Relaxed structures: BaZrO2Se

Hydrostatic pressure was applied to BaZrO2Se. The atoms and the lattice relaxed at each pressure.

BaZrO2Se (P4/mmm), at 2.5 GPa, relaxed in PBEsol:
{"group": "P4/mmm", "cell": {"a": 4.238, "c": 5.24}, "sites": [["Ba", "1d", 0.5, 0.5, 0.5], ["O", "2f", 0, 0.5, 0], ["Se", "1b", 0, 0, 0.5], ["Zr", "1a", 0, 0, 0]]}

BaZrO2Se (P4/mmm), at 5 GPa, relaxed in PBEsol:
{"group": "P4/mmm", "cell": {"a": 4.216, "c": 5.186}, "sites": [["Ba", "1d", 0.5, 0.5, 0.5], ["O", "2f", 0, 0.5, 0], ["Se", "1b", 0, 0, 0.5], ["Zr", "1a", 0, 0, 0]]}

BaZrO2Se (P4/mmm), at 10 GPa, relaxed in PBEsol:
{"group": "P4/mmm", "cell": {"a": 4.175, "c": 5.097}, "sites": [["Ba", "1d", 0.5, 0.5, 0.5], ["O", "2f", 0, 0.5, 0], ["Se", "1b", 0, 0, 0.5], ["Zr", "1a", 0, 0, 0]]}
